Computed properties of LaTi2SnC (P4/mmm)

LaTi2SnC was modelled from Ti3AlC (Pm-3m) by replacing 33.3% of the Ti by La in an ordered pattern, then replacing Al by Sn.

Structure relaxed by r2SCAN in our DFT code. Relaxed separately: the hybrid HSE06 (our DFT code), PBEsol (our DFT code) and the machine-learned potential PET-OMat-S.

Computing times, on virtual CPUs of a shared AMD EPYC server
Method | k-points | One run
r2SCAN (our DFT code) | 9×9×8 | 62 s on 1 CPU
r2SCAN (VASP) | 9×9×8 | not given
PBEsol (our DFT code) | 9×9×8 | 43 s on 1 CPU
r2SCAN+SOC (VASP) | 9×9×8 | not given
r2SCAN (our DFT code, second run) | 9×9×8 | 34 s on 1 CPU
SCAN+rVV10 (VASP) | 9×9×8 | not given
HSE06 (our DFT code) | 7×7×7 | 46 s on 6 CPUs
PET-OMat-S | n/a | under 1 s on 1 CPU
PBEsol+DMFT (w2dynamics) | 10×10×8 | not given
One run is the wall time to compute the 5-atom cell from scratch, at fixed geometry with those k-points, plus any analysis of its bands, orbitals and charges, which differs between methods. DMFT's k-points and times are for primitive cells, which can have fewer atoms, and one run covers its bands and all the iterations of its loop.

A machine-learned potential finds that this structure, once disturbed, distorts and gains at least 70 meV per atom. r2SCAN tends to overstate a metal's moments. The formation energy's elemental references include diamond-cubic C. HSE06 tends to make a metal's bands too wide and its moments too large, so a GGA is often nearer to measurement. The density of states is a broadened average over interpolated bands, and can be 20% or more from the value at the Fermi level itself. The spins were started parallel, and another order may lie lower.

The crystal is tetragonal, P4/mmm (No. 123), with a = 4.447 Å, c = 5.131 Å. Its sites are C 1d (1/2, 1/2, 1/2); Sn 1a (0, 0, 0); La 1c (1/2, 1/2, 0); Ti 2e (0, 1/2, 1/2).

Property | Method and value
Formation energy (eV/atom) | r2SCAN gives −0.374, HSE06 gives −0.401, PBEsol gives −0.308, PET-OMat-S gives −0.292
Spin moment per atom (μB) | r2SCAN gives 0.52, HSE06 gives 0.58, PBEsol gives 0.17
Volume per atom (Å³) | r2SCAN gives 20.30, HSE06 gives 20.33, PBEsol gives 19.20, PET-OMat-S gives 19.98
Bulk modulus (GPa) | PBEsol gives 106, PET-OMat-S gives 92
Density of states at E_F (states/eV per atom) | r2SCAN gives 0.67, HSE06 gives 0.37, PBEsol gives 0.99
Shear modulus (GPa) | PBEsol gives 49, PET-OMat-S gives 47

It has no band gap in r2SCAN, and the states at the Fermi level are mainly Ti d. It has none in HSE06 either. Dynamical mean-field theory (PBEsol+DMFT in w2dynamics; U = 3.7 eV and J = 0.57 eV on Ti d; no 4f states) describes the paramagnet at 600 K. Such results depend on U and J. The paramagnet is a Fermi liquid. It has a mass enhancement of 1.5 and no large unscreened d moment.

At 0 K, r2SCAN finds it unstable, with imaginary vibration at the zone centre (down to 77i cm⁻¹).